Crystal record: Mn5AgF12 (Cmmm)

The starting structure is that of LiCu5F12 (Cmmm), with Cu replaced by Mn, and Li replaced by Ag.

Method
VASP relaxed the atoms and the lattice in PBE+U, with PBE PAW potentials (F, Mn_pv, Ag), a 520 eV cutoff, Gaussian smearing of 0.05 eV, U = 3.9 eV on Mn d and 5×5×2 k-points along the computed cell's own vectors. r2SCAN was run once at that geometry, with no U, from the same starting spins. The spins are collinear and spin–orbit coupling is left out, so no moment has an orbital part. An atom's moment is the part within a sphere round it, so the atoms' moments needn't add up to the cell's. In a test, such moments on V to Ni lay typically 0.2 to 0.4 μB from measured ordered moments. In a test, a search of spin orders like the one below ended with antiparallel spins for three in four known antiferromagnets, and with parallel ones for seven in eight ferromagnets.

Computing times, on virtual CPUs of a shared server
Method | k-points | Work | Runs | Total CPU time
PBE+U (VASP) | 5×5×2 | 1 cell of 18 atoms, relaxed | 6 | 2.8 h
r2SCAN (VASP) | 5×5×2 | 1 cell of 18 atoms, fixed geometry | 1 | 68 min
A total includes any relaxation, mostly from another method's geometry, and further runs for band edges, spin states, other properties or references, whose cells and meshes can differ.

In a metal, r2SCAN tends to overstate moments. The PBE+U formation energy is against the pure elements, each relaxed by the same method but with no U on Mn. It includes the fitted corrections of Wang et al. (2021) that the Materials Project uses: −0.462 eV for each F and −1.668 eV for each Mn. In a test on known compounds, such values lay typically 0.05 eV per atom from measured enthalpies, and over 0.18 in one case of ten. It doesn't show whether the crystal is stable against other compounds.

Results
Property | Method and value
Net spin moment of the 18-atom cell | PBE+U gives 24.00 μB, r2SCAN gives 24.01 μB
Formation energy | PBE+U gives −2.728 eV/atom
Volume | PBE+U gives 13.96 Å³ per atom

In PBE+U the state given has parallel spins, and no gap or one of under 0.1 eV. Its spins started with sizes of 5 μB on Mn. The crystal was first relaxed from a start with parallel spins, and two other patterns of signs were then tried at that geometry. The first state is the one given. The nearest other had antiparallel spins that don't cancel, with a net moment of 4.19 μB for this cell, and lay 31 meV per atom of Mn above it. An order that wasn't tried may lie lower. The relaxation kept the symmetry of the atoms and their starting spins. Any distortions of under 0.02 Å were then averaged out.

Structure
The crystal is orthorhombic, Cmmm (No. 65), with a = 7.030 Å, b = 7.072 Å, c = 10.111 Å. These and the sites are of the conventional cell, and the computed one has 18 atoms.

Element | Site | Position | Spin moment in PBE+U (μB) | Spin moment in r2SCAN (μB)
F | 4h | 0.1937, 0, 1/2 | 0.04 | 0.06
F | 8o | 0.2116, 0, 0.1885 | 0.00 | 0.03
F | 8n | 0, 0.3047, 0.3358 | 0.04 | 0.07
F | 4i | 0, 0.3188, 0 | −0.01 | 0.03
Mn | 4k | 0, 0, 0.3351 | 4.63 | 4.55
Mn | 4l | 0, 1/2, 0.1700 | 4.54 | 4.43
Mn | 2c | 0, 1/2, 1/2 | 4.68 | 4.62
Ag | 2a | 0, 0, 0 | −0.22 | −0.12